Relaxed structures: CsClF6

One point defect at a time was put into CsClF6: F interstitial; H interstitial; Li interstitial. The perfect cell has 24 atoms. Its lattice was held, and the atoms relaxed.

CsClF6 (R-3), relaxed in HSE06:
{"group": "R-3", "cell": {"a": 8.027, "c": 8.056}, "sites": [["Cl", "3b", 0, 0, 0.5], ["Cs", "3a", 0, 0, 0], ["F", "18f", 0.0713, 0.204, 0.6281]]}

A neutral F interstitial in CsClF6 (R-3), 24-atom cell, spin-polarized, relaxed in HSE06:
25
Lattice="0 0 -8.0561 -4.0133 -6.9513 0 -4.0133 6.9513 0" pbc="T T T"
F -5.358 1.895 -8.002
F -2.919 1.799 -7.852
F -4.077 -3.516 -7.66
F -3.958 3.923 -7.74
F -2.755 -1.482 -7.646
F -5.23 -1.42 -7.623
Cl -4.035 -2.182 -6.613
F -5.299 -2.933 -5.699
F -6.898 0.366 -5.684
F -2.827 -3.054 -5.625
F -1.199 0.685 -5.615
F -4.301 5.615 -5.591
F -4.034 -0.752 -5.39
Cs -4.327 2.167 -4.853
Cl -0.094 -0.088 -4.627
F -7.041 -1.079 -3.787
F -1.349 -0.752 -3.73
F -6.843 1.683 -3.078
F -4.745 -5.101 -2.999
Cs -3.817 -2.367 -2.644
F -3.828 1.257 -1.999
F -4.967 3.715 -1.983
F -2.577 3.354 -1.538
Cl -3.954 2.648 -0.832
Cs -3.901 -6.7 -0.69

A neutral F interstitial in CsClF6 (R-3), 24-atom cell, spin-polarized, relaxed in PBEsol:
25
Lattice="0 0 -7.8756 -3.9468 -6.8361 0 -3.9468 6.8361 0" pbc="T T T"
F -5.275 1.954 -7.812
F -2.806 1.51 -7.674
F -4.092 -3.574 -7.557
F -5.215 -1.317 -7.559
F -3.658 3.836 -7.638
F -2.704 -1.492 -7.502
Cl -4.027 -2.148 -6.495
F -5.337 -2.835 -5.488
F -1.35 0.535 -5.53
F -2.826 -2.965 -5.446
F -3.979 -0.708 -5.393
F -6.807 0.676 -5.446
F -3.98 5.43 -5.405
Cs -4.188 2.25 -4.812
Cl -0.15 -0.056 -4.445
F -1.387 -0.884 -3.52
F -6.807 -0.782 -3.387
F -4.513 -5.197 -3.259
F -6.646 2.068 -2.743
Cs -3.991 -2.141 -2.551
F -4.002 1.047 -2.014
F -4.824 3.543 -1.942
F -2.395 3.015 -1.77
Cl -3.835 2.481 -0.868
Cs -3.875 -6.525 -0.567

A neutral F interstitial in CsClF6 (R-3), 24-atom cell, spin-polarized, relaxed in r2SCAN:
25
Lattice="0 0 -7.8805 -3.8896 -6.737 0 -3.8896 6.737 0" pbc="T T T"
F -5.279 1.922 -7.662
F -4.038 -3.549 -7.561
F -5.086 -1.264 -7.565
F -2.81 1.548 -7.596
F -2.569 -1.504 -7.52
F -3.707 3.824 -7.493
Cl -3.914 -2.126 -6.506
F -1.146 0.694 -5.601
F -2.738 -2.993 -5.466
F -5.25 -2.766 -5.498
F -6.541 0.509 -5.541
F -3.996 5.423 -5.533
F -3.801 -0.685 -5.401
Cs -3.932 2.265 -4.644
Cl -0.035 -0.033 -4.54
F -1.334 -0.796 -3.688
F -6.703 -1.003 -3.597
F -4.672 -4.968 -3.16
F -6.619 1.744 -3.013
Cs -3.858 -2.185 -2.559
F -4.027 1.041 -1.892
F -4.933 3.578 -1.781
F -2.486 3.109 -1.646
Cs -3.878 -6.525 -0.693
Cl -3.887 2.496 -0.738

A neutral H interstitial in CsClF6 (R-3), 24-atom cell, spin-polarized, relaxed in HSE06:
25
Lattice="0 0 -8.0561 -4.0133 -6.9513 0 -4.0133 6.9513 0" pbc="T T T"
F -5.279 -1.864 -7.941
Cs -7.815 -0.084 -7.862
F -2.828 -1.231 -7.843
F -3.424 -3.528 -7.677
Cl -3.826 -2.157 -6.782
Cs -3.48 2.345 -5.851
F -2.462 -2.453 -5.838
F -4.757 -3.208 -5.651
F -4.135 -0.662 -5.749
F -3.565 5.296 -5.164
F -1.219 0.458 -5.104
F -6.844 0.911 -4.877
Cl -4.004 -6.91 -3.938
F -1.158 -0.904 -3.034
Cs -4.145 -1.974 -2.834
F -6.766 -0.447 -2.81
F -3.963 1.175 -2.8
F -3.426 3.485 -2.729
F -5.51 2.742 -2.377
F -4.577 -4.742 -1.972
Cl -4.139 2.414 -1.653
H -1.291 2.085 -1.25
F -5.049 1.376 -0.661
F -4.502 3.704 -0.617
F -2.168 1.855 -0.372

A neutral H interstitial in CsClF6 (R-3), 24-atom cell, spin-polarized, relaxed in PBEsol:
25
Lattice="0 0 -7.8756 -3.9468 -6.8361 0 -3.9468 6.8361 0" pbc="T T T"
F -5.205 -1.94 -7.745
F -2.749 -1.241 -7.727
Cs -7.699 -0.126 -7.72
F -3.368 -3.662 -7.503
Cl -3.792 -2.204 -6.619
F -4.208 -0.709 -5.679
F -4.813 -3.182 -5.518
F -2.413 -2.479 -5.541
Cs -3.736 2.391 -5.544
F -3.501 5.223 -5.158
F -1.278 0.515 -5.018
F -6.722 1.014 -4.934
Cl -3.901 -6.736 -3.92
F -1.064 -0.84 -2.914
Cs -3.947 -1.939 -2.759
F -6.52 -0.345 -2.833
F -3.667 1.08 -2.687
F -3.15 3.498 -2.559
F -5.413 2.713 -2.41
F -4.469 -4.734 -1.981
Cl -4.022 2.381 -1.531
H -1.297 2.095 -1.354
F -4.959 1.268 -0.522
F -2.348 1.974 -0.449
F -4.429 3.703 -0.445

A neutral H interstitial in CsClF6 (R-3), 24-atom cell, spin-polarized, relaxed in r2SCAN:
25
Lattice="0 0 -7.8805 -3.8896 -6.737 0 -3.8896 6.737 0" pbc="T T T"
F -5.184 -2.031 -7.777
F -2.779 -1.182 -7.783
Cs -7.616 -0.119 -7.684
F -3.245 -3.632 -7.539
Cl -3.753 -2.204 -6.663
F -4.259 -0.721 -5.723
F -4.703 -3.244 -5.557
F -2.34 -2.39 -5.596
Cs -3.732 2.309 -5.584
F -1.319 0.42 -4.997
F -3.307 5.152 -5.042
F -6.67 1.097 -4.92
Cl -3.858 -6.596 -3.877
F -1.011 -0.86 -2.859
Cs -3.918 -1.905 -2.817
F -6.398 -0.194 -2.786
F -3.539 1.094 -2.71
F -5.293 2.663 -2.459
F -3.091 3.507 -2.541
F -4.408 -4.655 -1.943
Cl -3.948 2.36 -1.549
H -1.248 2.072 -1.278
F -4.912 1.222 -0.61
F -4.444 3.659 -0.488
F -2.265 1.931 -0.352

A neutral Li interstitial in CsClF6 (R-3), 24-atom cell, spin-polarized, relaxed in HSE06:
25
Lattice="0 0 -8.0561 -4.0133 -6.9513 0 -4.0133 6.9513 0" pbc="T T T"
Cs -7.817 -0.335 -8.039
F -5.1 -2.045 -7.861
F -5.257 1.198 -7.896
F -3.396 -3.551 -7.603
F -2.779 -1.363 -7.505
Cl -3.908 -2.357 -6.649
F -4.949 -3.5 -5.972
F -2.686 -2.841 -5.573
F -3.705 5.383 -5.434
F -3.371 -5.785 -5.155
F -4.717 -1.032 -5.073
Cs -4.155 2.154 -5.099
F -1.619 0.386 -5.048
Li -6.197 -2.002 -4.614
Cl -0.219 0.128 -4.124
F -2.229 3.738 -3.373
F -4.639 -5.52 -3.294
F -6.857 0.024 -3.103
F -1.132 -0.764 -2.946
Cs -3.736 -2.271 -2.565
F -3.824 0.805 -2.159
F -5.347 2.761 -2.091
Cl -3.934 2.234 -1.163
F -2.612 1.668 -0.203
F -4.109 3.603 -0.101

A neutral Li interstitial in CsClF6 (R-3), 24-atom cell, spin-polarized, relaxed in PBEsol:
25
Lattice="0 0 -7.8756 -3.9468 -6.8361 0 -3.9468 6.8361 0" pbc="T T T"
F -5.227 -1.929 -7.357
F -3.523 -3.705 -7.218
F -2.849 -1.346 -6.95
Cl -4.01 -2.416 -6.166
Cs -4.192 2.038 -5.553
F -5.252 -3.485 -5.377
F -7.118 1.048 -5.317
F -3.687 5.292 -5.166
F -1.594 0.37 -5.088
F -2.768 -2.924 -5.005
F -4.587 -1.077 -4.95
Cl -0.152 0.097 -4.155
Li -6.152 -2.059 -4.128
F -4.394 -5.342 -3.26
F -6.534 -0.18 -3.187
F -1.074 -0.828 -2.943
F -6.096 -2.984 -2.648
F -3.44 0.963 -2.554
F -5.09 2.827 -2.577
Cs -3.528 -2.158 -2.063
Cl -3.774 2.324 -1.481
F -2.484 1.785 -0.387
F -4.18 3.679 -0.368
F -5.193 1.082 -0.269
Cs -7.662 -0.201 -0.203

A neutral Li interstitial in CsClF6 (R-3), 24-atom cell, spin-polarized, relaxed in r2SCAN:
25
Lattice="0 0 -7.8805 -3.8896 -6.737 0 -3.8896 6.737 0" pbc="T T T"
F -5.158 -1.99 -7.433
F -3.334 -3.599 -7.248
F -2.774 -1.224 -7.168
Cl -3.861 -2.305 -6.267
F -4.961 -3.425 -5.42
Cs -4.05 2.118 -5.269
F -3.591 5.247 -5.314
F -7.034 1.136 -5.236
F -2.564 -2.702 -5.13
F -1.584 0.375 -5.096
F -4.524 -0.957 -5.009
Li -6.024 -1.94 -4.273
Cl -0.163 0.087 -4.162
F -4.408 -5.32 -3.217
F -6.432 -0.191 -3.163
F -1.091 -0.909 -3.017
F -2.32 3.638 -2.998
F -3.381 0.84 -2.342
F -5.225 2.537 -2.345
Cs -3.625 -2.223 -2.185
Cl -3.776 2.238 -1.334
F -2.38 1.889 -0.294
F -4.238 3.608 -0.272
Cs -7.665 -0.14 -0.194
F -4.994 0.95 -0.042
